Relaxed structures: EuTiO3

In EuTiO3, every Eu atom was replaced by Sr, Cd or Pb. Each began in the structure of EuTiO3, and the atoms and the lattice relaxed within its symmetry.

EuTiO3 (Pm-3m), spin-polarized, unstable to distortion according to a learned potential, relaxed in PBE (VASP):
{"group": "Pm-3m", "cell": {"a": 3.928}, "sites": [["Eu", "1a", 0, 0, 0], ["O", "3c", 0, 0.5, 0.5], ["Ti", "1b", 0.5, 0.5, 0.5]]}

CdTiO3 (Pm-3m), unstable to distortion according to a learned potential, relaxed in PBE (VASP):
{"group": "Pm-3m", "cell": {"a": 3.885}, "sites": [["Cd", "1a", 0, 0, 0], ["O", "3c", 0, 0.5, 0.5], ["Ti", "1b", 0.5, 0.5, 0.5]]}

CdTiO3 (Pm-3m), held on the lattice of EuTiO3, relaxed in PBE (VASP):
{"group": "Pm-3m", "cell": {"a": 3.928}, "sites": [["Cd", "1a", 0, 0, 0], ["O", "3c", 0, 0.5, 0.5], ["Ti", "1b", 0.5, 0.5, 0.5]]}
